Tetragonal Mn2N from first principles

Mn2N was built from Co2N (P42/mnm) by replacing Co by Mn.

Method
The geometry is from r2SCAN (VASP, 520 eV cutoff) under symmetry constraints. Single-point runs followed with the hybrid HSE06 (VASP). Values from PBEsol (VASP) follow a separate relaxation.

Computing times, on virtual CPUs of a shared Intel Xeon server
Method | k-points | One run
r2SCAN (VASP) | 8×8×13 | not given
PBEsol (VASP) | 8×8×13 | not given
HSE06 (VASP) | 5×5×7 | not given
PBEsol+DMFT (w2dynamics) | 20×12×12 | 5.6 min on 8 CPUs
One run is the wall time to compute the 6-atom cell from scratch, at fixed geometry with those k-points, plus any analysis of its bands, orbitals and charges, which differs between methods. DMFT's k-points and times are for primitive cells, which can have fewer atoms, and one run covers its bands and all the iterations of its loop.

A machine-learned potential finds that this structure, once disturbed, distorts and gains at least 40 meV per atom. r2SCAN tends to overstate a metal's moments. The formation energy's elemental references include antiferromagnetic fcc Mn. Optical values are for the mean permittivity over polarisations, from direct transitions, broadened by 0.1 eV or more, and lack excitons, local fields and phonons. They have a k-mesh of their own (16×16×26), which can leave them a few per cent off. Free electrons have Gaussian fillings of 0.2 eV here, and an assumed damping of 0.1 eV. In tests on known metals, the reflectance of orange or red light was typically 5 points off, but up to 30 in coloured ones such as copper and gold. Where d or f shells are partly filled, semilocal DFT can put their empty levels several eV too low, or make an insulator a metal, and the spectrum is then far off. Bulk Mn2N was computed with parallel spins. At its relaxed geometry under PBEsol, the lower of two antiparallel starts ends about 15 meV per magnetic atom higher, and no other order was tried. That test may not hold for r2SCAN, which finds much larger moments.

Structure
{"space_group": "P42/mnm (No. 136)", "abc_angstrom": [4.712, 4.712, 2.867], "angles": [90, 90, 90], "sites": [["N", "2a", 0, 0, 0], ["Mn", "4f", 0.2978, 0.2978, 0]]}

Properties
Formation energy (eV/atom): r2SCAN gives −0.344, PBEsol gives −0.409
Spin moment per atom (μB): r2SCAN gives 1.92, HSE06 gives 2.30, PBEsol gives 1.14
Volume per atom (Å³): r2SCAN gives 10.61, PBEsol gives 9.43
Reflectance at 589 nm (%): r2SCAN gives 51.8, PBEsol gives 56.8

It has no band gap in r2SCAN, and the states at the Fermi level are mainly Mn d. Dynamical mean-field theory (PBEsol+DMFT in w2dynamics; U = 6.8 eV and J = 0.76 eV on Mn d; a static U of 6 eV on N p) describes the paramagnet at 600 K. Such results depend on U and J, and some true Mott insulators stay metals. The paramagnet is a bad metal, in which d electrons of Mn scatter too strongly to form quasiparticles, so it has no mass enhancement. It has unscreened d moments of up to 3.2 μB.

Stability
At 0 K, the machine-learned potential PET-OMat-S finds it unstable, with imaginary vibration at the zone centre (down to 223i cm⁻¹).